Orthorhombic HfTiIr2 from first principles

This crystal was derived from NbIr (P4/mmm) by replacing Nb by Hf, then making a 3 + 3 superlattice of Hf and Ti (110) planes.

VASP relaxed the cell in r2SCAN, with PBE PAW potentials (Ti_sv, Hf_pv, Ir), a 450 eV cutoff, Gaussian smearing of 0.1 eV. A copy was also relaxed with PBEsol (VASP) and the machine-learned potential SevenNet-l3i5.

Computing times, on virtual CPUs of a shared Intel Xeon server
Method | k-points | One run
r2SCAN (VASP) | 10×8×3 | not given
r2SCAN (GPAW) | 10×8×3 | 5.5 min on 8 CPUs
PBEsol (VASP) | 10×8×3 | not given
SevenNet-l3i5 | n/a | under 1 s on 1 CPU
One run is the wall time to compute the 12-atom cell from scratch, at fixed geometry with those k-points, plus any analysis of its bands, orbitals and charges, which differs between methods.

A machine-learned potential finds that this structure, once disturbed, distorts and gains at least 12 meV per atom. The density of states is a broadened average over interpolated bands, and can be 20% or more from the value at the Fermi level itself.

The crystal is orthorhombic (Pmmm). Its primitive cell in extended XYZ format, in Å:
12
Lattice="3.5832 0 0 0 4.2474 0 0 0 12.6792" pbc="T T T"
Ti 0 0 0.17
Ti 0 0 4.056
Ti 0 2.124 2.113
Hf 0 0 8.453
Hf 0 2.124 6.185
Hf 0 2.124 10.721
Ir 1.792 2.124 0.103
Ir 1.792 2.124 4.123
Ir 1.792 2.124 8.453
Ir 1.792 0 2.113
Ir 1.792 0 6.252
Ir 1.792 0 10.654

At 0 K, SevenNet-l3i5 finds it unstable, with imaginary vibration in a supercell of 48 atoms (down to 44i cm⁻¹).

Property | Method and value
Formation energy (eV/atom) | r2SCAN gives −0.981, PBEsol gives −0.875, SevenNet-l3i5 gives −0.881
Volume per atom (Å³) | r2SCAN gives 16.08, PBEsol gives 15.76, SevenNet-l3i5 gives 16.47
Bulk modulus (GPa) | SevenNet-l3i5 gives 211
Density of states within 0.4 eV of E_F (states/eV per atom) | r2SCAN gives 0.73, PBEsol gives 0.79

It has no band gap in r2SCAN, and the states at the Fermi level are mainly Ti d and Ir d.